Relaxed structures: Cd2SSe

In Cd2SSe, one S atom in 8 was replaced by Cl or As. All runs used one cell of 32 atoms, in which the atoms and the lattice relaxed.

Cl substituting for S in Cd2SSe (P4/nmm), 1 in 8, relaxed in r2SCAN+rVV10:
{"group": "I4mm", "cell": {"a": 7.877, "c": 22.209}, "sites": [["Cd", "2a", 0, 0, 0.1833], ["Cd", "2a", 0, 0, 0.4399], ["Cd", "2a", 0, 0, 0.6907], ["Cd", "2a", 0, 0, 0.9342], ["Cd", "4b", 0, 0.5, 0.1913], ["Cd", "4b", 0, 0.5, 0.4346], ["Cd", "8c", 0.241, 0.241, 0.8155], ["Cd", "8c", 0.2496, 0.2496, 0.5584], ["Cl", "2a", 0, 0, 0.3145], ["S", "2a", 0, 0, 0.815], ["S", "4b", 0, 0.5, 0.3147], ["S", "8c", 0.246, 0.246, 0.434], ["Se", "2a", 0, 0, 0.0574], ["Se", "2a", 0, 0, 0.5644], ["Se", "4b", 0, 0.5, 0.061], ["Se", "8c", 0.2477, 0.2477, 0.1915]]}

Cl substituting for S in Cd2SSe (P4/nmm), 1 in 8, relaxed in rVV10:
{"group": "I4mm", "cell": {"a": 8.035, "c": 22.639}, "sites": [["Cd", "2a", 0, 0, 0.184], ["Cd", "2a", 0, 0, 0.4392], ["Cd", "2a", 0, 0, 0.6907], ["Cd", "2a", 0, 0, 0.934], ["Cd", "4b", 0, 0.5, 0.1917], ["Cd", "4b", 0, 0.5, 0.4342], ["Cd", "8c", 0.2412, 0.2412, 0.8158], ["Cd", "8c", 0.2495, 0.2495, 0.5579], ["Cl", "2a", 0, 0, 0.3144], ["S", "2a", 0, 0, 0.8157], ["S", "4b", 0, 0.5, 0.315], ["S", "8c", 0.2452, 0.2452, 0.4336], ["Se", "2a", 0, 0, 0.0569], ["Se", "2a", 0, 0, 0.5645], ["Se", "4b", 0, 0.5, 0.0607], ["Se", "8c", 0.2475, 0.2475, 0.192]]}

As substituting for S in Cd2SSe (P4/nmm), 1 in 8, relaxed in r2SCAN+rVV10:
{"group": "I4mm", "cell": {"a": 7.861, "c": 22.24}, "sites": [["As", "2a", 0, 0, 0.3131], ["Cd", "2a", 0, 0, 0.1898], ["Cd", "2a", 0, 0, 0.4345], ["Cd", "2a", 0, 0, 0.6904], ["Cd", "2a", 0, 0, 0.9356], ["Cd", "4b", 0, 0.5, 0.1919], ["Cd", "4b", 0, 0.5, 0.4352], ["Cd", "8c", 0.2478, 0.2478, 0.8157], ["Cd", "8c", 0.2499, 0.2499, 0.0585], ["S", "2a", 0, 0, 0.8138], ["S", "4b", 0, 0.5, 0.3147], ["S", "8c", 0.2446, 0.2446, 0.9367], ["Se", "2a", 0, 0, 0.0652], ["Se", "2a", 0, 0, 0.5563], ["Se", "4b", 0, 0.5, 0.0613], ["Se", "8c", 0.2463, 0.2463, 0.6879]]}

As substituting for S in Cd2SSe (P4/nmm), 1 in 8, relaxed in rVV10:
{"group": "I4mm", "cell": {"a": 8.019, "c": 22.679}, "sites": [["As", "2a", 0, 0, 0.3133], ["Cd", "2a", 0, 0, 0.1892], ["Cd", "2a", 0, 0, 0.4347], ["Cd", "2a", 0, 0, 0.6914], ["Cd", "2a", 0, 0, 0.9351], ["Cd", "4b", 0, 0.5, 0.1922], ["Cd", "4b", 0, 0.5, 0.4351], ["Cd", "8c", 0.2466, 0.2466, 0.816], ["Cd", "8c", 0.2499, 0.2499, 0.0582], ["S", "2a", 0, 0, 0.8138], ["S", "4b", 0, 0.5, 0.3149], ["S", "8c", 0.2435, 0.2435, 0.9366], ["Se", "2a", 0, 0, 0.0659], ["Se", "2a", 0, 0, 0.5553], ["Se", "4b", 0, 0.5, 0.061], ["Se", "8c", 0.2458, 0.2458, 0.688]]}
